Crystal record: Ta3CoBi (P21/m)

This crystal was modelled from Zr3CoBi (P21/m) by replacing Zr by Ta.

How was it computed?
Our DFT code relaxed the cell in r2SCAN, with our DFT code's soft PAW datasets, plane waves to 500 eV, Gaussian smearing of 0.1 eV. A copy was also relaxed with the hybrid HSE06 (our DFT code) and PBEsol (our DFT code).

Computing times, on virtual CPUs of a shared AMD EPYC server
Method | k-points | One run
r2SCAN (our DFT code) | 5×8×5 | 1.8 min on 1 CPU
r2SCAN (VASP) | 5×8×5 | not given
PBEsol (our DFT code) | 5×8×5 | 82 s on 1 CPU
r2SCAN (our DFT code, second run) | 5×8×5 | 4.3 min on 2 CPUs
HSE06 (our DFT code) | 5×8×5 | 66 s on 8 CPUs
One run is the wall time to compute the 10-atom cell from scratch, at fixed geometry with those k-points, plus any analysis of its bands, orbitals and charges, which differs between methods.

The properties listed below are for a state with no moment on Co. HSE06 tends to make a metal's bands too wide and its moments too large, so a GGA is often nearer to measurement. The density of states is a broadened average over interpolated bands, and can be 20% or more from the value at the Fermi level itself.

Where are the atoms?
The crystal is monoclinic (P21/m). Its primitive cell in extended XYZ format, in Å:
10
Lattice="7.441 0 0.137 0 3.7041 0 -3.2389 0 6.6475" pbc="T T T"
Co -1.272 2.778 3.993
Co 5.474 0.926 2.791
Ta -0.617 2.778 1.319
Ta 4.819 0.926 5.466
Ta -0.573 2.778 6.283
Ta 4.775 0.926 0.502
Ta 3.971 2.778 2.768
Ta 0.231 0.926 4.016
Bi 2.41 2.778 5.14
Bi 1.792 0.926 1.644

What does the calculation predict?
Property | Method and value
Formation energy (eV/atom) | r2SCAN gives 0.180, HSE06 gives 0.210, PBEsol gives 0.128
Volume per atom (Å³) | r2SCAN gives 18.49, HSE06 gives 18.31, PBEsol gives 18.15
Density of states at E_F (states/eV per atom) | r2SCAN gives 0.60, HSE06 gives 0.41, PBEsol gives 0.68
Highest phonon at Γ (cm⁻¹) | PBEsol gives 336

It has no band gap in r2SCAN, and the states at the Fermi level are mainly Ta d and Co d. It has none in HSE06 either.

What is known of its stability?
At 0 K, PBEsol finds no imaginary vibration at the zone centre. In r2SCAN it is unstable against its elements.